Relaxed structures: GaAl3Sb4

Biaxial strain was applied to GaAl3Sb4 in the (0001) plane. Positive strain is tensile. Indices refer to the conventional cell of the ordered crystal (R3m). On the cubic axes of the simpler crystal in which Al and Ga aren't told apart, (0001) is of the type {111}. The atoms and the rest of the lattice relaxed, so that the only stress is the imposed one.

GaAl3Sb4 (R3m), -1.5% biaxial strain in the (0001) plane, relaxed in PBE (VASP):
{"group": "R3m", "cell": {"a": 4.339, "c": 43.451}, "sites": [["Al", "3a", 0, 0, 0.0004], ["Al", "3a", 0, 0, 0.2503], ["Al", "3a", 0, 0, 0.5001], ["Ga", "3a", 0, 0, 0.7503], ["Sb", "3a", 0, 0, 0.0624], ["Sb", "3a", 0, 0, 0.3123], ["Sb", "3a", 0, 0, 0.5622], ["Sb", "3a", 0, 0, 0.8121]]}

GaAl3Sb4 (R3m), -0.75% biaxial strain in the (0001) plane, relaxed in PBE (VASP):
{"group": "R3m", "cell": {"a": 4.372, "c": 43.285}, "sites": [["Al", "3a", 0, 0, 0.0002], ["Al", "3a", 0, 0, 0.2501], ["Al", "3a", 0, 0, 0.4999], ["Ga", "3a", 0, 0, 0.7502], ["Sb", "3a", 0, 0, 0.0625], ["Sb", "3a", 0, 0, 0.3124], ["Sb", "3a", 0, 0, 0.5623], ["Sb", "3a", 0, 0, 0.8123]]}

GaAl3Sb4 (R3m), +0.75% biaxial strain in the (0001) plane, relaxed in PBE (VASP):
{"group": "R3m", "cell": {"a": 4.438, "c": 42.966}, "sites": [["Al", "3a", 0, 0, 0.0001], ["Al", "3a", 0, 0, 0.5003], ["Al", "3a", 0, 0, 0.7502], ["Ga", "3a", 0, 0, 0.2501], ["Sb", "3a", 0, 0, 0.1874], ["Sb", "3a", 0, 0, 0.4374], ["Sb", "3a", 0, 0, 0.6873], ["Sb", "3a", 0, 0, 0.9373]]}

GaAl3Sb4 (R3m), +1.5% biaxial strain in the (0001) plane, relaxed in PBE (VASP):
{"group": "R3m", "cell": {"a": 4.471, "c": 42.813}, "sites": [["Al", "3a", 0, 0, 0.2497], ["Al", "3a", 0, 0, 0.4996], ["Al", "3a", 0, 0, 0.9998], ["Ga", "3a", 0, 0, 0.7498], ["Sb", "3a", 0, 0, 0.0628], ["Sb", "3a", 0, 0, 0.3128], ["Sb", "3a", 0, 0, 0.5627], ["Sb", "3a", 0, 0, 0.8128]]}

GaAl3Sb4 (R3m), +1.5% biaxial strain in the (0001) plane, other dimensions held, relaxed in PBE (VASP):
{"group": "R3m", "cell": {"a": 4.471, "c": 43.123}, "sites": [["Al", "3a", 0, 0, 0.2498], ["Al", "3a", 0, 0, 0.4997], ["Al", "3a", 0, 0, 0.9999], ["Ga", "3a", 0, 0, 0.7499], ["Sb", "3a", 0, 0, 0.0627], ["Sb", "3a", 0, 0, 0.3127], ["Sb", "3a", 0, 0, 0.5627], ["Sb", "3a", 0, 0, 0.8127]]}
